Relaxed structures: Fe3PO7

One point defect at a time was put into Fe3PO7: O vacancy (2-fold site); O vacancy (3-fold site); Cu interstitial. The perfect cell has 33 atoms. Its lattice was held, and the atoms relaxed.

A neutral O vacancy (2-fold site) in Fe3PO7 (R3m), 33-atom cell, spin-polarized, not the ground state, relaxed in PBEsol (VASP):
32
Lattice="0 0 -6.9195 8.0498 0 0 -4.0249 -6.9713 0" pbc="T T T"
O 3.926 -5.452 -6.546
O 6.685 -0.674 -6.546
O 1.18 -0.681 -6.434
O 0.097 -4.704 -6.162
O 5.635 -3.253 -5.853
O 2.458 -3.192 -5.875
O 3.993 -0.532 -5.875
Fe 4.02 -4.102 -5.199
Fe 2.417 -1.396 -5.162
Fe 5.562 -1.43 -5.199
P 0.066 -4.686 -4.592
O -1.121 -5.486 -4.054
O 0.165 -3.258 -4.054
O 4.032 -2.328 -3.925
O 3.992 -5.214 -3.648
O 6.512 -0.85 -3.648
O 1.524 -0.88 -3.547
Fe -2.493 -6.054 -2.841
Fe 2.497 -6.089 -2.829
Fe -0.028 -1.785 -2.841
P 4.057 -2.342 -2.351
O 2.799 -3.077 -1.877
O 5.336 -3.08 -1.92
O 4.064 -0.885 -1.877
O 3.995 -6.954 -1.612
O 1.431 -5.474 -1.433
O -1.57 -5.555 -1.222
O 0.001 -2.834 -1.222
Fe -0.009 -6.481 -0.579
Fe -1.556 -3.749 -0.561
Fe 1.583 -3.723 -0.579
P 3.958 -6.933 -0.025

A neutral Cu interstitial in Fe3PO7 (R3m), 33-atom cell, spin-polarized, not the ground state, relaxed in PBEsol (VASP):
34
Lattice="0 0 -6.9195 8.0498 0 0 -4.0249 -6.9713 0" pbc="T T T"
O 6.807 -0.708 -6.648
O 4.083 -5.494 -6.517
O 1.301 -0.739 -6.538
O 0.009 -4.641 -6.285
O 2.529 -3.199 -6.014
O 5.619 -3.17 -5.905
O 4.079 -0.52 -5.91
Fe 4.058 -4.089 -5.242
Fe 2.512 -1.425 -5.246
Fe 5.632 -1.39 -5.177
P 0.044 -4.622 -4.707
O 1.318 -5.364 -4.288
O 0.081 -3.147 -4.292
O -1.218 -5.325 -4.221
O 4.025 -2.324 -3.965
O 1.616 -0.852 -3.656
O 4.077 -5.14 -3.645
O 6.525 -0.89 -3.514
Fe -2.421 -6.038 -2.942
Fe 2.502 -5.951 -2.939
Fe 0.139 -1.829 -2.941
P 3.885 -2.398 -2.41
O 2.592 -3.12 -2.069
O 5.153 -3.1 -1.855
O 3.942 -0.945 -1.867
O -3.919 -6.909 -1.668
Cu 6.036 -1.172 -1.552
O 1.527 -5.569 -1.333
O -1.543 -5.543 -1.323
O -0.059 -2.861 -1.336
Fe -0.034 -6.437 -0.569
Fe -1.578 -3.79 -0.567
Fe 1.507 -3.766 -0.6
P -3.938 -6.929 -0.097
